Gd2Cu6As5 (I4/mmm)

The starting structure is that of Ca2Cu6P5 (I4/mmm), with Ca replaced by Gd, and P replaced by As.

VASP relaxed the atoms and the lattice in PBE+U, with PBE PAW potentials (Cu, As, Gd), a 520 eV cutoff, Gaussian smearing of 0.1 eV, U = 6 eV on Gd f and 7×7×7 k-points along the computed cell's own vectors. The spins are collinear and spin–orbit coupling is left out, so no moment has an orbital part. An atom's moment is the part within a sphere round it, so the atoms' moments needn't add up to the cell's. In a test, a search of spin orders like the one below ended with antiparallel spins for three in four known antiferromagnets, and with parallel ones for seven in eight ferromagnets.

Computing times, on virtual CPUs of a shared Intel Xeon server
Method | k-points | Work | Runs | Total CPU time
PBE+U (VASP) | 7×7×7 | 1 cell of 13 atoms, relaxed | 7 | 42 h
A total includes any relaxation, mostly from another method's geometry, and further runs for band edges, spin states, other properties or references, whose cells and meshes can differ.

The atoms moved far, or the cell changed much in shape, as it relaxed. So its bonds may not be those of the starting structure. The PBE+U formation energy is against the pure elements, each relaxed by the same method, and has no fitted corrections. In a test on known compounds, such values lay typically 0.05 eV per atom from measured enthalpies, and over 0.18 in one case of ten. It doesn't show whether the crystal is stable against other compounds.

The crystal is tetragonal, I4/mmm (No. 139), with a = 3.921 Å, c = 29.654 Å. These and the sites are of the conventional cell, and the computed one has 13 atoms.

Element | Site | Position | Spin moment in PBE+U (μB)
Cu | 4d | 0, 1/2, 1/4 | −0.01
Cu | 8g | 0, 1/2, 0.0518 | −0.01
As | 4e | 0, 0, 0.1985 | −0.03
As | 2b | 0, 0, 1/2 | 0.00
As | 4e | 0, 0, 0.1018 | −0.02
Gd | 4e | 0, 0, 0.3483 | 6.92

Property | Method and value
Net spin moment of the 13-atom cell | PBE+U gives 14.26 μB
Formation energy | PBE+U gives −0.409 eV/atom
Volume | PBE+U gives 17.54 Å³ per atom

In PBE+U the state given has parallel spins, and no gap or one of under 0.1 eV. Its spins started with sizes of 7 μB on Gd. The crystal was first relaxed from a start with parallel spins, and two other patterns of signs were then tried at that geometry. The first state is the one given. The nearest other had antiparallel spins that cancel, and lay within 1 meV per atom of Gd of it, above or below. So small a difference leaves the true order open. The relaxation kept the symmetry of the atoms and their starting spins. Any distortions of under 0.02 Å were then averaged out.